Monoclinic MgCd2Zn2CoO6 from first principles

MgCd2Zn2CoO6 was built from MgCd2Zn3O6 (Cm; itself made from ZnO by substitution) by replacing 33.3% of the Zn by Co in an ordered pattern.

How was it computed?
Quantum ESPRESSO relaxed the cell in PBE, with GBRV 1.5 ultrasoft PBE pseudopotentials, cutoffs of 45 Ry for the orbitals and 360 Ry for the density, and Gaussian smearing of 0.1 eV. A copy was also relaxed with the machine-learned potential PET-OMat-S.

Computing times, on virtual CPUs of a shared server
Method | k-points | One run
PBE (Quantum ESPRESSO) | 9×9×4 | 4.8 min on 16 CPUs
PET-OMat-S | n/a | under 1 s on 1 CPU
One run is the wall time to compute the 12-atom cell from scratch, at fixed geometry with those k-points, plus any analysis of its bands, orbitals and charges, which differs between methods.

PBE often misses the gap of magnetic compounds like this one. The spins were started parallel, and another order may lie lower.

Where are the atoms?
data_MgCd2Zn2CoO6
_symmetry_space_group_name_H-M 'Cm'
_symmetry_Int_Tables_number 8
_cell_length_a 12.295
_cell_length_b 3.375
_cell_length_c 8.149
_cell_angle_alpha 90
_cell_angle_beta 104.42
_cell_angle_gamma 90
loop_
_atom_site_label
_atom_site_fract_x
_atom_site_fract_y
_atom_site_fract_z
O1 0.2628 0 0.4497
O2 0.9891 0 0.3724
O3 0.931 0 0.7338
O4 0.6489 0 0.68
O5 0.5949 0 0.0402
O6 0.315 0 0.9909
Mg1 0.0596 0 0.6169
Co1 0.7795 0 0.5784
Zn1 0.7228 0 0.9284
Zn2 0.4438 0 0.8762
Cd1 0.3791 0 0.2729
Cd2 0.113 0 0.2208

What does the calculation predict?
Formation energy (eV/atom): PBE gives −1.315
Spin moment per atom (μB): PBE gives 0.26
Volume per atom (Å³): PBE gives 13.64, PET-OMat-S gives 13.76
Bulk modulus (GPa): PET-OMat-S gives 110

It has no band gap in PBE, and the states at the Fermi level are mainly Co d.

What is known of its stability?
At 0 K, PET-OMat-S finds no imaginary vibration in a supercell of 24 atoms.